Relaxed structures: Ti5Pd

One point defect at a time was put into Ti5Pd: Ti-on-Pd antisite; Ti interstitial. The perfect cell has 24 atoms. Its lattice was held, and the atoms relaxed.

A neutral Ti-on-Pd antisite in Ti5Pd (P4/mmm), 24-atom cell, relaxed in r2SCAN:
{"group": "I4/mmm", "cell": {"a": 5.836, "c": 23.532}, "sites": [["Pd", "2a", 0, 0, 0], ["Pd", "4c", 0, 0.5, 0], ["Ti", "2b", 0, 0, 0.5], ["Ti", "4e", 0, 0, 0.163], ["Ti", "4e", 0, 0, 0.3399], ["Ti", "8f", 0.25, 0.25, 0.25], ["Ti", "8g", 0, 0.5, 0.1638], ["Ti", "16m", 0.2497, 0.2497, 0.0798]]}

A neutral Ti-on-Pd antisite in Ti5Pd (P4/mmm), 24-atom cell, relaxed in PBEsol:
{"group": "I4/mmm", "cell": {"a": 5.782, "c": 23.198}, "sites": [["Pd", "2a", 0, 0, 0], ["Pd", "4c", 0, 0.5, 0], ["Ti", "2b", 0, 0, 0.5], ["Ti", "4e", 0, 0, 0.1633], ["Ti", "4e", 0, 0, 0.3391], ["Ti", "8f", 0.25, 0.25, 0.25], ["Ti", "8g", 0, 0.5, 0.1642], ["Ti", "16m", 0.2499, 0.2499, 0.0802]]}

A neutral Ti interstitial in Ti5Pd (P4/mmm), 24-atom cell, relaxed in r2SCAN:
25
Lattice="0 5.836 0 -5.836 0 0 2.918 2.918 11.7662" pbc="T T T"
Ti -2.832 3.133 0.074
Ti -0.319 3.133 0.074
Ti -4.494 1.325 1.94
Ti -1.576 1.379 1.885
Ti -1.576 4.39 2.041
Ti -4.494 4.263 2.068
Ti -2.994 2.777 3.837
Ti -0.157 2.777 3.837
Ti -2.999 5.755 3.861
Ti -0.152 5.755 3.861
Pd 1.342 4.227 5.486
Pd 1.342 7.113 5.53
Pd -1.576 4.201 5.722
Pd -1.576 7.081 5.783
Ti -3.137 2.66 7.362
Ti -0.015 2.66 7.362
Ti -3.111 5.58 7.478
Ti -0.041 5.58 7.478
Ti -1.576 3.724 9.009
Ti -1.576 6.974 9.254
Ti 1.342 7.239 9.434
Ti 1.342 4.345 9.639
Ti -1.576 4.849 10.854
Ti -0.066 8.63 11.603
Ti 2.75 8.63 11.603

A neutral Ti interstitial in Ti5Pd (P4/mmm), 24-atom cell, relaxed in PBEsol:
25
Lattice="0 5.7821 0 -5.7821 0 0 2.891 2.891 11.5991" pbc="T T T"
Ti -2.816 3.102 0.088
Ti -0.306 3.102 0.088
Ti -1.561 1.351 1.834
Ti -4.452 1.319 1.907
Ti -4.452 4.253 2.033
Ti -1.561 4.353 2
Ti -2.961 2.753 3.762
Ti -0.162 2.753 3.762
Ti -2.967 5.698 3.801
Ti -0.156 5.698 3.801
Pd 1.33 4.19 5.409
Pd 1.33 7.058 5.431
Pd -1.561 4.159 5.652
Pd -1.561 7.018 5.698
Ti -3.115 2.63 7.27
Ti -0.007 2.63 7.27
Ti -3.088 5.538 7.385
Ti -0.034 5.538 7.385
Ti -1.561 3.68 8.864
Ti -1.561 6.892 9.164
Ti 1.33 7.171 9.328
Ti 1.33 4.315 9.516
Ti -1.561 4.791 10.69
Ti -0.082 8.548 11.426
Ti 2.742 8.548 11.426
